Mn2FeCo (Pmm2)

The starting structure is that of Fe (P6_3/mmc), with 1/2 of the Fe replaced by Mn and 1/4 of the Fe replaced by Co in one ordered arrangement.

Quantum ESPRESSO relaxed the cell in PBE, with PseudoDojo 0.4.1 norm-conserving PBE pseudopotentials, cutoffs of 100 Ry for the orbitals and 400 Ry for the density, and Gaussian smearing of 0.1 eV. A copy was also relaxed with the machine-learned potential MACE-MPA-0 and PBEsol (VASP).

Computing times, on virtual CPUs of a shared server
Method | k-points | One run
PBE (Quantum ESPRESSO) | 16×10×9 | 2.5 min on 8 CPUs
PBEsol (VASP) | 16×10×9 | not given
r2SCAN (GPAW) | 16×10×9 | not given
MACE-MPA-0 | n/a | under 1 s on 1 CPU
One run is the wall time to compute the 4-atom cell from scratch, at fixed geometry with those k-points, plus any analysis of its bands, orbitals and charges, which differs between methods.

The density of states is a broadened average over interpolated bands, and can be 20% or more from the value at the Fermi level itself. The properties listed below are for a state without spin. Of similar compositions that were left so, about one in seven turned out to have a magnetic state that lies lower, so the missing moment may come from the set-up. The formation energy's elemental references include antiferromagnetic fcc Mn. The k-mesh alone can make changes of about 3% in the density of states, so its trend here is hardly resolved.

The crystal is orthorhombic (Pmm2). Its primitive cell in extended XYZ format, in Å:
4
Lattice="0 2.4686 0 0 0 3.9239 4.3025 0 0" pbc="T T T"
Mn 2.841 0 1.962
Mn 3.607 1.234 0
Fe 1.427 0 0
Co 0.731 1.234 1.962

Property | PBE | MACE-MPA-0 | PBEsol
Formation energy (eV/atom) | 0.067 | 0.008 | −0.052
Volume per atom (Å³) | 10.42 | 10.58 | 10.02
Bulk modulus (GPa) | n/a | 206 | n/a
Density of states at E_F (states/eV per atom) | 1.16 | n/a | 1.10
Shear modulus (GPa) | n/a | 101 | n/a
Debye temperature from elasticity (K) | n/a | 511 | n/a

It has no band gap in PBE, and the states at the Fermi level are mainly Mn d, Fe d and Co d. In VASP, PBE gives a formation energy of 0.017 eV/atom. Local-orbital PBE in the program CP2K disagrees on the shear modulus, giving 165 GPa. The force field MEAM disagrees on the shear modulus, giving 50 GPa.

At 0 K, local-orbital PBE in the program CP2K finds no imaginary vibration at the zone centre. In PBE it is unstable against its elements, as long as it has no moment.